Relaxed structures: Zn2PBr

In Zn2PBr, every P atom was replaced by As or Sb. Each began in the structure of Zn2PBr, and the atoms and the lattice relaxed within its symmetry.

Zn2PBr (I-42d), relaxed in optPBE-vdW (VASP):
{"group": "I-42d", "cell": {"a": 5.818, "c": 11.668}, "sites": [["Br", "4b", 0, 0, 0.5], ["P", "4a", 0, 0, 0], ["Zn", "8d", 0.1781, 0.75, 0.125]]}

Zn2AsBr (I-42d), relaxed in PBEsol (our DFT code):
{"group": "I-42d", "cell": {"a": 5.751, "c": 11.793}, "sites": [["As", "4a", 0, 0, 0], ["Br", "4b", 0, 0, 0.5], ["Zn", "8d", 0.1996, 0.75, 0.125]]}

Zn2AsBr (I-42d), relaxed in optPBE-vdW (VASP):
{"group": "I-42d", "cell": {"a": 5.922, "c": 12.083}, "sites": [["As", "4a", 0, 0, 0], ["Br", "4b", 0, 0, 0.5], ["Zn", "8d", 0.1931, 0.75, 0.125]]}

Zn2AsBr (I-42d), relaxed in r2SCAN+rVV10 (our DFT code):
{"group": "I-42d", "cell": {"a": 5.756, "c": 11.805}, "sites": [["As", "4a", 0, 0, 0], ["Br", "4b", 0, 0, 0.5], ["Zn", "8d", 0.1974, 0.75, 0.125]]}

Zn2SbBr (I-42d), unstable to distortion according to a learned potential, relaxed in PBEsol (our DFT code):
{"group": "I-42d", "cell": {"a": 5.954, "c": 12.482}, "sites": [["Br", "4b", 0, 0, 0.5], ["Sb", "4a", 0, 0, 0], ["Zn", "8d", 0.2263, 0.75, 0.125]]}

Zn2SbBr (I-42d), unstable to distortion according to a learned potential, relaxed in optPBE-vdW (VASP):
{"group": "I-42d", "cell": {"a": 6.126, "c": 12.871}, "sites": [["Br", "4b", 0, 0, 0.5], ["Sb", "4a", 0, 0, 0], ["Zn", "8d", 0.2183, 0.75, 0.125]]}

Zn2SbBr (I-42d), unstable to distortion according to a learned potential, relaxed in r2SCAN+rVV10 (our DFT code):
{"group": "I-42d", "cell": {"a": 5.957, "c": 12.53}, "sites": [["Br", "4b", 0, 0, 0.5], ["Sb", "4a", 0, 0, 0], ["Zn", "8d", 0.2245, 0.75, 0.125]]}

Zn2AsBr (I-42d), held on the lattice of Zn2PBr, relaxed in r2SCAN (our DFT code):
{"group": "I-42d", "cell": {"a": 5.708, "c": 11.509}, "sites": [["As", "4a", 0, 0, 0], ["Br", "4b", 0, 0, 0.5], ["Zn", "8d", 0.2019, 0.75, 0.125]]}

Zn2AsBr (I-42d), held on the lattice of Zn2PBr, relaxed in PBEsol (our DFT code):
{"group": "I-42d", "cell": {"a": 5.654, "c": 11.453}, "sites": [["As", "4a", 0, 0, 0], ["Br", "4b", 0, 0, 0.5], ["Zn", "8d", 0.2063, 0.75, 0.125]]}

Zn2AsBr (I-42d), held on the lattice of Zn2PBr, relaxed in optPBE-vdW (VASP):
{"group": "I-42d", "cell": {"a": 5.818, "c": 11.668}, "sites": [["As", "4a", 0, 0, 0], ["Br", "4b", 0, 0, 0.5], ["Zn", "8d", 0.2006, 0.75, 0.125]]}

Zn2AsBr (I-42d), held on the lattice of Zn2PBr, relaxed in r2SCAN+rVV10 (our DFT code):
{"group": "I-42d", "cell": {"a": 5.668, "c": 11.467}, "sites": [["As", "4a", 0, 0, 0], ["Br", "4b", 0, 0, 0.5], ["Zn", "8d", 0.204, 0.75, 0.125]]}
